Relaxed structures: CV2

Shear strain was applied to CV2 between [0001] and [1-100]. The strain is the decrease of the right angle between them, in hundredths of a radian. Only the atoms relaxed in the strained cells.

CV2 (P-3m1), +1.8% shear strain between [0001] and [1-100], relaxed in r2SCAN (our DFT code):
{"group": "C2/m", "cell": {"a": 4.983, "b": 2.877, "c": 4.502, "beta": 91.03}, "sites": [["C", "2a", 0, 0, 0], ["V", "4i", 0.1706, 0.5, 0.2543]]}

CV2 (P-3m1), +1.8% shear strain between [0001] and [1-100], relaxed in PBEsol (our DFT code):
{"group": "C2/m", "cell": {"a": 4.953, "b": 2.859, "c": 4.479, "beta": 91.03}, "sites": [["C", "2a", 0, 0, 0], ["V", "4i", 0.1712, 0.5, 0.2538]]}

CV2 (P-3m1), +1.8% shear strain between [0001] and [1-100], relaxed in AM05 (VASP):
{"group": "C2/m", "cell": {"a": 4.954, "b": 2.86, "c": 4.481, "beta": 91.03}, "sites": [["C", "2a", 0, 0, 0], ["V", "4i", 0.1714, 0.5, 0.2541]]}

CV2 (P-3m1), +1.8% shear strain between [0001] and [1-100], relaxed in MS0 (VASP):
{"group": "C2/m", "cell": {"a": 4.981, "b": 2.876, "c": 4.484, "beta": 91.03}, "sites": [["C", "2a", 0, 0, 0], ["V", "4i", 0.1691, 0.5, 0.2583]]}

CV2 (P-3m1), +1.8% shear strain between [0001] and [1-100], relaxed in HSE06 (our DFT code):
{"group": "C2/m", "cell": {"a": 4.942, "b": 2.853, "c": 4.462, "beta": 91.03}, "sites": [["C", "2a", 0, 0, 0], ["V", "4i", 0.1716, 0.5, 0.2552]]}

CV2 (P-3m1), +1.8% shear strain between [0001] and [1-100], relaxed in LDA (CP2K):
{"group": "C2/m", "cell": {"a": 4.922, "b": 2.842, "c": 4.44, "beta": 91.03}, "sites": [["C", "2a", 0, 0, 0], ["V", "4i", 0.1717, 0.5, 0.2544]]}

CV2 (P-3m1), +3.6% shear strain between [0001] and [1-100], relaxed in r2SCAN (our DFT code):
{"group": "C2/m", "cell": {"a": 4.984, "b": 2.877, "c": 4.503, "beta": 92.06}, "sites": [["C", "2a", 0, 0, 0], ["V", "4i", 0.1758, 0.5, 0.2544]]}

CV2 (P-3m1), +3.6% shear strain between [0001] and [1-100], relaxed in PBEsol (our DFT code):
{"group": "C2/m", "cell": {"a": 4.953, "b": 2.859, "c": 4.48, "beta": 92.06}, "sites": [["C", "2a", 0, 0, 0], ["V", "4i", 0.1766, 0.5, 0.2539]]}

CV2 (P-3m1), +3.6% shear strain between [0001] and [1-100], relaxed in AM05 (VASP):
{"group": "C2/m", "cell": {"a": 4.955, "b": 2.86, "c": 4.481, "beta": 92.06}, "sites": [["C", "2a", 0, 0, 0], ["V", "4i", 0.1767, 0.5, 0.2542]]}

CV2 (P-3m1), +3.6% shear strain between [0001] and [1-100], relaxed in MS0 (VASP):
{"group": "C2/m", "cell": {"a": 4.982, "b": 2.876, "c": 4.485, "beta": 92.06}, "sites": [["C", "2a", 0, 0, 0], ["V", "4i", 0.1756, 0.5, 0.2579]]}

CV2 (P-3m1), +3.6% shear strain between [0001] and [1-100], relaxed in HSE06 (our DFT code):
{"group": "C2/m", "cell": {"a": 4.943, "b": 2.853, "c": 4.463, "beta": 92.06}, "sites": [["C", "2a", 0, 0, 0], ["V", "4i", 0.1763, 0.5, 0.2556]]}

CV2 (P-3m1), +3.6% shear strain between [0001] and [1-100], relaxed in LDA (CP2K):
{"group": "C2/m", "cell": {"a": 4.923, "b": 2.842, "c": 4.44, "beta": 92.06}, "sites": [["C", "2a", 0, 0, 0], ["V", "4i", 0.177, 0.5, 0.2545]]}

CV2 (P-3m1), +5.4% shear strain between [0001] and [1-100], relaxed in r2SCAN (our DFT code):
{"group": "C2/m", "cell": {"a": 4.985, "b": 2.877, "c": 4.504, "beta": 93.09}, "sites": [["C", "2a", 0, 0, 0], ["V", "4i", 0.1813, 0.5, 0.2547]]}

CV2 (P-3m1), +5.4% shear strain between [0001] and [1-100], relaxed in PBEsol (our DFT code):
{"group": "C2/m", "cell": {"a": 4.954, "b": 2.859, "c": 4.481, "beta": 93.09}, "sites": [["C", "2a", 0, 0, 0], ["V", "4i", 0.1814, 0.5, 0.254]]}

CV2 (P-3m1), +5.4% shear strain between [0001] and [1-100], relaxed in AM05 (VASP):
{"group": "C2/m", "cell": {"a": 4.956, "b": 2.86, "c": 4.482, "beta": 93.09}, "sites": [["C", "2a", 0, 0, 0], ["V", "4i", 0.1814, 0.5, 0.2543]]}

CV2 (P-3m1), +5.4% shear strain between [0001] and [1-100], relaxed in MS0 (VASP):
{"group": "C2/m", "cell": {"a": 4.983, "b": 2.876, "c": 4.486, "beta": 93.09}, "sites": [["C", "2a", 0, 0, 0], ["V", "4i", 0.1818, 0.5, 0.2582]]}

CV2 (P-3m1), +5.4% shear strain between [0001] and [1-100], relaxed in HSE06 (our DFT code):
{"group": "C2/m", "cell": {"a": 4.944, "b": 2.853, "c": 4.464, "beta": 93.09}, "sites": [["C", "2a", 0, 0, 0], ["V", "4i", 0.1825, 0.5, 0.2563]]}

CV2 (P-3m1), +5.4% shear strain between [0001] and [1-100], relaxed in LDA (CP2K):
{"group": "C2/m", "cell": {"a": 4.924, "b": 2.842, "c": 4.441, "beta": 93.09}, "sites": [["C", "2a", 0, 0, 0], ["V", "4i", 0.1818, 0.5, 0.2547]]}
